Relaxed structures: Hf2ZrS5Te

In a sheet of Hf2ZrS5Te, a fraction x of the S atoms was replaced by Se. Every composition used one cell of 9 atoms with 5 of these sites, and the atoms and the in-plane lattice relaxed.

A sheet of Hf2ZrS5Te, relaxed in PBE (VASP):
9
Lattice="9.7975 -0.0044 0 -0.7005 3.6425 0 0 0 16.3259" pbc="T T F"
Te 8.37 1.61 6.431
S 2.158 0.415 6.955
S 4.853 2.822 6.961
Hf 0.058 0.011 8.36
Zr 6.249 1.202 8.412
Hf 2.81 2.429 8.383
S 7.058 3.246 9.748
S 4.16 0.8 9.837
S 0.67 2.018 9.756

A sheet of Hf2ZrSe2S3Te, relaxed in PBE (VASP):
9
Lattice="9.9083 -0.0066 0 -0.7092 3.6879 0 0 0 16.4871" pbc="T T F"
Te 8.434 1.622 6.586
Se 2.182 0.42 6.86
S 4.94 2.862 7.107
Hf 0.064 0.012 8.467
Zr 6.301 1.212 8.529
Hf 2.859 2.462 8.487
S 0.705 2.048 9.818
S 4.167 0.801 9.913
Se 7.145 3.286 10.061

A sheet of Hf2ZrSe3S2Te, relaxed in PBE (VASP):
9
Lattice="9.9536 -0.009 0 -0.7133 3.7092 0 0 0 16.5209" pbc="T T F"
Te 8.479 1.631 6.574
Se 2.206 0.424 6.877
S 4.951 2.875 7.133
Hf 0.057 0.011 8.455
Zr 6.349 1.221 8.517
Hf 2.851 2.471 8.486
S 0.684 2.055 9.799
Se 7.189 3.306 10.045
Se 4.196 0.807 10.111

A sheet of Hf2ZrSe4STe, relaxed in PBE (VASP):
9
Lattice="10.0293 -0.0023 0 -0.7162 3.7243 0 0 0 16.5546" pbc="T T F"
Te 8.58 1.65 6.652
Se 2.176 0.418 6.945
Se 4.988 2.89 6.929
Hf 0.046 0.009 8.524
Hf 2.896 2.488 8.525
Zr 6.391 1.229 8.551
S 4.255 0.818 9.906
Se 0.725 2.071 10.068
Se 7.194 3.315 10.065

A sheet of Hf2ZrSe5Te, relaxed in PBE (VASP):
9
Lattice="10.0805 -0.0042 0 -0.7206 3.7471 0 0 0 16.5883" pbc="T T F"
Te 8.63 1.66 6.638
Se 2.2 0.423 6.963
Se 5.002 2.905 6.955
Hf 0.038 0.007 8.511
Zr 6.446 1.24 8.538
Hf 2.888 2.498 8.525
Se 0.702 2.078 10.049
Se 7.243 3.336 10.049
Se 4.29 0.825 10.104
